Computed properties of YWO4 (C2/c)

The starting structure is a calculated one from the Alexandria database (agm002229475).

How was it computed?
The geometry is from r2SCAN (our DFT code, 500 eV cutoff) under symmetry constraints. Single-point runs followed with the hybrid HSE06 (our DFT code). Values from PBEsol (our DFT code) and the machine-learned potential SevenNet-0 follow a separate relaxation.

Computing times, on virtual CPUs of a shared AMD EPYC server
Method | k-points | One run
r2SCAN (our DFT code) | 7×7×9 | 2.2 min on 1 CPU
r2SCAN (VASP) | 7×7×9 | not given
PBEsol (our DFT code) | 7×7×9 | 92 s on 1 CPU
r2SCAN (our DFT code, second run) | 7×7×9 | 2.9 min on 2 CPUs
HSE06 (our DFT code) | 7×7×9 | 3.3 min on 8 CPUs
HISS (our DFT code) | 7×7×9 | 3.4 min on 8 CPUs
SevenNet-0 | n/a | under 1 s on 1 CPU
One run is the wall time to compute the 12-atom cell from scratch, at fixed geometry with those k-points, plus any analysis of its bands, orbitals and charges, which differs between methods.

HSE06 tends to make a metal's bands too wide and its moments too large, so a GGA is often nearer to measurement. The density of states is a broadened average over interpolated bands, and can be 20% or more from the value at the Fermi level itself.

What does the calculation predict?
Property | Method and value
Formation energy (eV/atom) | r2SCAN gives −2.921, PBEsol gives −2.760
Volume per atom (Å³) | r2SCAN gives 12.09, PBEsol gives 11.92, SevenNet-0 gives 12.77
Density of states within 0.4 eV of E_F (states/eV per atom) | r2SCAN gives 0.44, HSE06 gives 0.21, PBEsol gives 0.46
Highest phonon at Γ (cm⁻¹) | PBEsol gives 811, SevenNet-0 gives 699

It has no band gap in r2SCAN, and the states at the Fermi level are mainly W d. It has none in HSE06 or HISS either.

What is known of its stability?
At 0 K, PBEsol finds it unstable, with imaginary vibration at the zone centre (down to 33i cm⁻¹).

Where are the atoms?
The crystal is monoclinic, C2/c (No. 15), with a = 6.763 Å, b = 10.990 Å, c = 5.035 Å, β = 129.2°. Its sites are O 8f (0.127, 0.2067, 0.123), 8f (0.243, 0.0287, 0.718); Y 4e (0, 0.6332, 1/4); W 4e (0, 0.0925, 1/4).